Relaxed structures: YAuAgIn

Films of YAuAgIn with (110) faces were cut to different thicknesses. Each has the bulk's composition, and bare surfaces. The in-plane lattice was held at the bulk's, and all atoms relaxed.

YAuAgIn (F-43m), relaxed in PBEsol:
{"group": "F-43m", "cell": {"a": 6.876}, "sites": [["Ag", "4c", 0.25, 0.25, 0.25], ["Au", "4d", 0.25, 0.25, 0.75], ["In", "4b", 0, 0, 0.5], ["Y", "4a", 0, 0, 0]]}

YAuAgIn (F-43m), relaxed in r2SCAN+rVV10:
{"group": "F-43m", "cell": {"a": 6.906}, "sites": [["Ag", "4c", 0.25, 0.25, 0.25], ["Au", "4d", 0.25, 0.25, 0.75], ["In", "4b", 0, 0, 0.5], ["Y", "4a", 0, 0, 0]]}

The (110) surface of YAuAgIn (F-43m), 4.9 Å film, relaxed in r2SCAN:
8
Lattice="6.9428 0 0 0 4.9093 0 0 0 15.4312" pbc="T T F"
Ag 5.323 0 6.093
Au 1.717 0 6.408
In 6.924 2.455 6.454
Y 3.394 2.455 6.832
Y 6.865 0 8.599
In 3.452 0 8.977
Au 5.188 2.455 9.023
Ag 1.851 2.455 9.338

The (110) surface of YAuAgIn (F-43m), 4.9 Å film, relaxed in PBEsol:
8
Lattice="6.8759 0 0 0 4.862 0 0 0 15.4312" pbc="T T F"
Ag 5.262 0 6.174
Au 1.687 0 6.431
In 6.869 2.431 6.511
Y 3.372 2.431 6.796
Y 6.81 0 8.635
In 3.432 0 8.92
Au 5.125 2.431 9.001
Ag 1.824 2.431 9.257

The (110) surface of YAuAgIn (F-43m), 4.9 Å film, relaxed in r2SCAN+rVV10:
8
Lattice="6.9055 0 0 0 4.8829 0 0 0 15.4312" pbc="T T F"
Ag 5.309 0 6.121
Au 1.685 0 6.421
In 6.889 2.441 6.475
Y 3.381 2.441 6.794
Y 6.834 0 8.637
In 3.436 0 8.957
Au 5.138 2.441 9.01
Ag 1.856 2.441 9.311

The (110) surface of YAuAgIn (F-43m), 7.3 Å film, relaxed in r2SCAN:
12
Lattice="6.9428 0 0 0 4.9093 0 0 0 17.8624" pbc="T T F"
Ag 5.47 0 6.163
Y 3.462 2.455 6.503
In 6.923 2.455 6.495
Au 1.722 0 6.624
In 3.442 0 8.931
Y 6.76 0 8.931
Ag 1.666 2.455 8.931
Au 5.048 2.455 8.931
Au 1.722 0 11.238
Y 3.462 2.455 11.36
In 6.923 2.455 11.368
Ag 5.47 0 11.699

The (110) surface of YAuAgIn (F-43m), 7.3 Å film, relaxed in PBEsol:
12
Lattice="6.8759 0 0 0 4.862 0 0 0 17.8624" pbc="T T F"
Ag 5.344 0 6.283
Y 3.428 2.431 6.503
In 6.864 2.431 6.544
Au 1.701 0 6.627
In 3.429 0 8.931
Y 6.741 0 8.931
Ag 1.713 2.431 8.931
Au 5.012 2.431 8.931
Au 1.701 0 11.235
In 6.864 2.431 11.319
Y 3.428 2.431 11.359
Ag 5.344 0 11.58

The (110) surface of YAuAgIn (F-43m), 7.3 Å film, relaxed in r2SCAN+rVV10:
12
Lattice="6.9055 0 0 0 4.8829 0 0 0 17.8624" pbc="T T F"
Ag 5.425 0 6.196
Y 3.447 2.441 6.479
In 6.891 2.441 6.523
Au 1.702 0 6.629
In 3.426 0 8.931
Y 6.733 0 8.931
Ag 1.7 2.441 8.931
Au 5.004 2.441 8.931
Au 1.702 0 11.233
In 6.891 2.441 11.339
Y 3.447 2.441 11.384
Ag 5.425 0 11.666

The (110) surface of YAuAgIn (F-43m), 9.7 Å film, relaxed in r2SCAN:
16
Lattice="6.9428 0 0 0 4.9093 0 0 0 20.2936" pbc="T T F"
Ag 5.686 0 5.844
In 0.057 2.455 6.443
Au 1.841 0 6.565
Y 3.64 2.455 6.552
Y 6.636 0 8.691
Ag 1.652 2.455 8.915
In 3.324 0 9
Au 4.935 2.455 9.143
Au 1.463 0 11.15
In 6.795 2.455 11.293
Ag 5.123 0 11.378
Y 3.165 2.455 11.603
Y 0.169 0 13.742
Au 5.312 2.455 13.729
In 3.529 0 13.851
Ag 2.215 2.455 14.449

The (110) surface of YAuAgIn (F-43m), 9.7 Å film, relaxed in PBEsol:
16
Lattice="6.8759 0 0 0 4.862 0 0 0 20.2936" pbc="T T F"
Ag 5.524 0 5.987
In 0.035 2.431 6.506
Au 1.79 0 6.589
Y 3.572 2.431 6.569
Y 6.638 0 8.742
Ag 1.672 2.431 8.934
In 3.334 0 8.992
Au 4.94 2.431 9.113
Au 1.502 0 11.181
In 6.772 2.431 11.301
Ag 5.11 0 11.36
Y 3.2 2.431 11.552
Y 0.134 0 13.725
Au 5.228 2.431 13.704
In 3.473 0 13.788
Ag 2.086 2.431 14.307

The (110) surface of YAuAgIn (F-43m), 9.7 Å film, relaxed in r2SCAN+rVV10:
16
Lattice="6.9055 0 0 0 4.8829 0 0 0 20.2936" pbc="T T F"
Ag 5.636 0 5.878
In 0.057 2.441 6.463
Y 3.617 2.441 6.544
Au 1.818 0 6.581
Y 6.613 0 8.709
Ag 1.655 2.441 8.919
In 3.313 0 9.005
Au 4.913 2.441 9.135
Au 1.461 0 11.159
In 6.766 2.441 11.289
Ag 5.108 0 11.375
Y 3.161 2.441 11.585
Y 0.164 0 13.749
Au 5.271 2.441 13.712
In 3.51 0 13.83
Ag 2.183 2.441 14.416
